Relaxed structures: TiTaW2

In TiTaW2, every W atom was replaced by Nb or Mo. Each began in the structure of TiTaW2, and the atoms and the lattice relaxed within its symmetry.

TiTaW2 (F-43m), relaxed in rVV10 (VASP):
{"group": "F-43m", "cell": {"a": 6.47}, "sites": [["Ta", "4c", 0.25, 0.25, 0.25], ["Ti", "4a", 0, 0, 0], ["W", "4b", 0, 0, 0.5], ["W", "4d", 0.25, 0.25, 0.75]]}

TiTaW2 (F-43m), relaxed in BEEF-vdW (VASP):
{"group": "F-43m", "cell": {"a": 6.431}, "sites": [["Ta", "4c", 0.25, 0.25, 0.25], ["Ti", "4a", 0, 0, 0], ["W", "4b", 0, 0, 0.5], ["W", "4d", 0.25, 0.25, 0.75]]}

TiTaW2 (F-43m), relaxed in HSE06 (our DFT code):
{"group": "F-43m", "cell": {"a": 6.392}, "sites": [["Ta", "4c", 0.25, 0.25, 0.25], ["Ti", "4a", 0, 0, 0], ["W", "4b", 0, 0, 0.5], ["W", "4d", 0.25, 0.25, 0.75]]}

TiTaW2 (F-43m), relaxed in HISS+SOC (our DFT code):
{"group": "F-43m", "cell": {"a": 6.39}, "sites": [["Ta", "4c", 0.25, 0.25, 0.25], ["Ti", "4a", 0, 0, 0], ["W", "4b", 0, 0, 0.5], ["W", "4d", 0.25, 0.25, 0.75]]}

TiTaNb2 (F-43m), relaxed in rVV10 (VASP):
{"group": "F-43m", "cell": {"a": 6.627}, "sites": [["Nb", "4b", 0, 0, 0.5], ["Nb", "4d", 0.25, 0.25, 0.75], ["Ta", "4c", 0.25, 0.25, 0.25], ["Ti", "4a", 0, 0, 0]]}

TiTaNb2 (F-43m), relaxed in BEEF-vdW (VASP):
{"group": "F-43m", "cell": {"a": 6.593}, "sites": [["Nb", "4b", 0, 0, 0.5], ["Nb", "4d", 0.25, 0.25, 0.75], ["Ta", "4c", 0.25, 0.25, 0.25], ["Ti", "4a", 0, 0, 0]]}

TiTaNb2 (F-43m), relaxed in r2SCAN+SOC (our DFT code):
{"group": "F-43m", "cell": {"a": 6.574}, "sites": [["Nb", "4b", 0, 0, 0.5], ["Nb", "4d", 0.25, 0.25, 0.75], ["Ta", "4c", 0.25, 0.25, 0.25], ["Ti", "4a", 0, 0, 0]]}

TiTaNb2 (F-43m), relaxed in HSE06 (our DFT code):
{"group": "F-43m", "cell": {"a": 6.563}, "sites": [["Nb", "4b", 0, 0, 0.5], ["Nb", "4d", 0.25, 0.25, 0.75], ["Ta", "4c", 0.25, 0.25, 0.25], ["Ti", "4a", 0, 0, 0]]}

TiTaNb2 (F-43m), relaxed in HISS+SOC (our DFT code):
{"group": "F-43m", "cell": {"a": 6.58}, "sites": [["Nb", "4b", 0, 0, 0.5], ["Nb", "4d", 0.25, 0.25, 0.75], ["Ta", "4c", 0.25, 0.25, 0.25], ["Ti", "4a", 0, 0, 0]]}

TiTaMo2 (F-43m), relaxed in rVV10 (VASP):
{"group": "F-43m", "cell": {"a": 6.446}, "sites": [["Mo", "4b", 0, 0, 0.5], ["Mo", "4d", 0.25, 0.25, 0.75], ["Ta", "4c", 0.25, 0.25, 0.25], ["Ti", "4a", 0, 0, 0]]}

TiTaMo2 (F-43m), relaxed in BEEF-vdW (VASP):
{"group": "F-43m", "cell": {"a": 6.409}, "sites": [["Mo", "4b", 0, 0, 0.5], ["Mo", "4d", 0.25, 0.25, 0.75], ["Ta", "4c", 0.25, 0.25, 0.25], ["Ti", "4a", 0, 0, 0]]}

TiTaMo2 (F-43m), relaxed in r2SCAN+SOC (our DFT code):
{"group": "F-43m", "cell": {"a": 6.376}, "sites": [["Mo", "4b", 0, 0, 0.5], ["Mo", "4d", 0.25, 0.25, 0.75], ["Ta", "4c", 0.25, 0.25, 0.25], ["Ti", "4a", 0, 0, 0]]}

TiTaMo2 (F-43m), relaxed in HSE06 (our DFT code):
{"group": "F-43m", "cell": {"a": 6.359}, "sites": [["Mo", "4b", 0, 0, 0.5], ["Mo", "4d", 0.25, 0.25, 0.75], ["Ta", "4c", 0.25, 0.25, 0.25], ["Ti", "4a", 0, 0, 0]]}

TiTaMo2 (F-43m), relaxed in HISS+SOC (our DFT code):
{"group": "F-43m", "cell": {"a": 6.355}, "sites": [["Mo", "4b", 0, 0, 0.5], ["Mo", "4d", 0.25, 0.25, 0.75], ["Ta", "4c", 0.25, 0.25, 0.25], ["Ti", "4a", 0, 0, 0]]}

TiTaNb2 (F-43m), held on the lattice of TiTaW2, relaxed in rVV10 (VASP):
{"group": "F-43m", "cell": {"a": 6.47}, "sites": [["Nb", "4b", 0, 0, 0.5], ["Nb", "4d", 0.25, 0.25, 0.75], ["Ta", "4c", 0.25, 0.25, 0.25], ["Ti", "4a", 0, 0, 0]]}

TiTaNb2 (F-43m), held on the lattice of TiTaW2, relaxed in BEEF-vdW (VASP):
{"group": "F-43m", "cell": {"a": 6.431}, "sites": [["Nb", "4b", 0, 0, 0.5], ["Nb", "4d", 0.25, 0.25, 0.75], ["Ta", "4c", 0.25, 0.25, 0.25], ["Ti", "4a", 0, 0, 0]]}

TiTaNb2 (F-43m), held on the lattice of TiTaW2, relaxed in r2SCAN+SOC (our DFT code):
{"group": "F-43m", "cell": {"a": 6.397}, "sites": [["Nb", "4b", 0, 0, 0.5], ["Nb", "4d", 0.25, 0.25, 0.75], ["Ta", "4c", 0.25, 0.25, 0.25], ["Ti", "4a", 0, 0, 0]]}

TiTaNb2 (F-43m), held on the lattice of TiTaW2, relaxed in HSE06 (our DFT code):
{"group": "F-43m", "cell": {"a": 6.392}, "sites": [["Nb", "4b", 0, 0, 0.5], ["Nb", "4d", 0.25, 0.25, 0.75], ["Ta", "4c", 0.25, 0.25, 0.25], ["Ti", "4a", 0, 0, 0]]}

TiTaNb2 (F-43m), held on the lattice of TiTaW2, relaxed in HISS+SOC (our DFT code):
{"group": "F-43m", "cell": {"a": 6.39}, "sites": [["Nb", "4b", 0, 0, 0.5], ["Nb", "4d", 0.25, 0.25, 0.75], ["Ta", "4c", 0.25, 0.25, 0.25], ["Ti", "4a", 0, 0, 0]]}
